Relaxed structures: Tl5Br4I

In Tl5Br4I, every Tl atom was replaced by K or In. Each began in the structure of Tl5Br4I, and the atoms and the lattice relaxed within its symmetry.

K5Br4I (C2/m), relaxed in PBEsol (GPAW):
{"group": "C2/m", "cell": {"a": 15.564, "b": 4.69, "c": 11.507, "beta": 119.49}, "sites": [["Br", "4i", 0.0977, 0.5, 0.9], ["Br", "4i", 0.2021, 0, 0.2955], ["I", "2c", 0, 0, 0.5], ["K", "2a", 0, 0, 0], ["K", "4i", 0.1071, 0.5, 0.3933], ["K", "4i", 0.2035, 0, 0.81]]}

In5Br4I (C2/m), relaxed in PBEsol (GPAW):
{"group": "C2/m", "cell": {"a": 15.237, "b": 4.626, "c": 11.293, "beta": 119.32}, "sites": [["Br", "4i", 0.0879, 0.5, 0.8862], ["Br", "4i", 0.2052, 0, 0.2892], ["I", "2c", 0, 0, 0.5], ["In", "2a", 0, 0, 0], ["In", "4i", 0.1115, 0.5, 0.3974], ["In", "4i", 0.2031, 0, 0.8145]]}

K5Br4I (C2/m), held on the lattice of Tl5Br4I, relaxed in r2SCAN (VASP):
{"group": "C2/m", "cell": {"a": 15.797, "b": 4.784, "c": 11.678, "beta": 119.4}, "sites": [["Br", "4i", 0.0979, 0.5, 0.9005], ["Br", "4i", 0.2017, 0, 0.2954], ["I", "2c", 0, 0, 0.5], ["K", "2a", 0, 0, 0], ["K", "4i", 0.107, 0.5, 0.3931], ["K", "4i", 0.2036, 0, 0.8099]]}

K5Br4I (C2/m), held on the lattice of Tl5Br4I, relaxed in PBEsol (GPAW):
{"group": "C2/m", "cell": {"a": 15.476, "b": 4.676, "c": 11.437, "beta": 119.45}, "sites": [["Br", "4i", 0.0974, 0.5, 0.8997], ["Br", "4i", 0.2024, 0, 0.2954], ["I", "2c", 0, 0, 0.5], ["K", "2a", 0, 0, 0], ["K", "4i", 0.1074, 0.5, 0.3935], ["K", "4i", 0.2034, 0, 0.8102]]}
